Relaxed structures: SrPbSn2O6

The Pb and Sr atoms of SrPbSn2O6 were arranged in different patterns on the sites that they share. All patterns used one cell of 20 atoms with 4 of these sites, and the atoms and the lattice relaxed.

SrPbSn2O6 (P42/mcm), unstable to distortion according to a learned potential, relaxed in PBEsol (VASP):
{"group": "P4_2/mcm", "cell": {"a": 5.681, "c": 8.286}, "sites": [["O", "4e", 0, 0.5, 0.25], ["O", "4i", 0.3027, 0.3027, 0], ["O", "4j", 0.1922, 0.1922, 0.5], ["Pb", "2d", 0.5, 0.5, 0.25], ["Sn", "4f", 0, 0.5, 0], ["Sr", "2b", 0, 0, 0.25]]}

SrPbSn2O6 (P42/mcm), unstable to distortion according to a learned potential, relaxed in r2SCAN (VASP):
{"group": "P4_2/mcm", "cell": {"a": 5.699, "c": 8.265}, "sites": [["O", "4e", 0, 0.5, 0.25], ["O", "4i", 0.2979, 0.2979, 0], ["O", "4j", 0.1972, 0.1972, 0.5], ["Pb", "2d", 0.5, 0.5, 0.25], ["Sn", "4f", 0, 0.5, 0], ["Sr", "2b", 0, 0, 0.25]]}

SrPbSn2O6 (P4/nbm), unstable to distortion according to a learned potential, relaxed in PBEsol (VASP):
{"group": "P4/nbm", "origin": 2, "cell": {"a": 5.683, "c": 8.277}, "sites": [["O", "2a", 0.25, 0.25, 0], ["O", "2b", 0.25, 0.25, 0.5], ["O", "8m", 0.0554, 0.5554, 0.7539], ["Pb", "2d", 0.25, 0.75, 0.5], ["Sn", "4g", 0.25, 0.25, 0.2497], ["Sr", "2c", 0.25, 0.75, 0]]}

SrPbSn2O6 (P4/nbm), unstable to distortion according to a learned potential, relaxed in r2SCAN (VASP):
{"group": "P4/nbm", "origin": 2, "cell": {"a": 5.701, "c": 8.259}, "sites": [["O", "2a", 0.25, 0.25, 0], ["O", "2b", 0.25, 0.25, 0.5], ["O", "8m", 0.0505, 0.5505, 0.7536], ["Pb", "2d", 0.25, 0.75, 0.5], ["Sn", "4g", 0.25, 0.25, 0.2496], ["Sr", "2c", 0.25, 0.75, 0]]}
